Orthorhombic TiVGe from first principles

This crystal was built from TiMoGe (Pmmn) by replacing Mo by V.

The DFT code relaxed the cell in PBEsol, with the DFT code's soft PAW datasets, plane waves to 420 eV, Gaussian smearing of 0.1 eV. A copy was also relaxed with the machine-learned potential PET-OMAD-S.

Computing times, on virtual CPUs of a shared Intel Xeon server
Method | k-points | One run
PBEsol | 12×10×6 | 80 s on 1 CPU
r2SCAN | 12×10×6 | 92 s on 1 CPU
HSE06 | 10×8×5 | 83 s on 4 CPUs
PET-OMAD-S | n/a | under 1 s on 1 CPU
One run is the wall time to compute the 6-atom cell from scratch, at fixed geometry with those k-points, plus any analysis of its bands, orbitals and charges, which differs between methods.

The plasma energy is the unscreened one, from the bands' slopes on the Fermi surface, which was sampled on a fine grid of its own, and not on the k-mesh. It is not the plasmon's energy, which is shifted by transitions between bands. Among metals that have been measured, Drude fits to optical data mostly come within 10% of such values for simple and noble metals. They are up to about 40% lower for transition metals and their compounds, and lower still for strongly correlated ones. The mean over directions is a root mean square. The resistivity is only the part that phonons cause in a perfect, ordered crystal, by the Boltzmann equation with harmonic phonons and no thermal expansion. In tests, half of 74 compounds measured 1.1 to 2 times r2SCAN's value, or 1.2 to 2.1 times PBEsol's, in part from their defects. A quarter measured more, carbides often several times as much, and a few about a third less than was computed. The mean over directions is the inverse of the mean conductivity, and is near a polycrystal's value.

Formation energy (eV/atom): PBEsol gives −0.636, PET-OMAD-S gives −0.635
Volume per atom (Å³): PBEsol gives 14.62, PET-OMAD-S gives 14.64
Resistivity from phonons at 300 K (mean over directions), in μΩ cm: PBEsol gives 18.5
Drude plasma energy (mean over directions), in eV: PBEsol gives 3.74

It has no band gap in PBEsol, and the states at the Fermi level are mainly Ti d and V d. It has none in HSE06 either.

At 0 K, PBEsol finds no imaginary vibration in a supercell of 144 atoms, though PET-OMAD-S finds it unstable, with imaginary vibration in a supercell of 24 atoms (down to 28i cm⁻¹).

The crystal is orthorhombic, Pmmn (No. 59, origin choice 1), with a = 3.444 Å, b = 3.641 Å, c = 6.999 Å. Its sites are Ti 2a (0, 0, 0.138); Ge 2a (0, 0, 0.765); V 2b (1/2, 0, 0.496).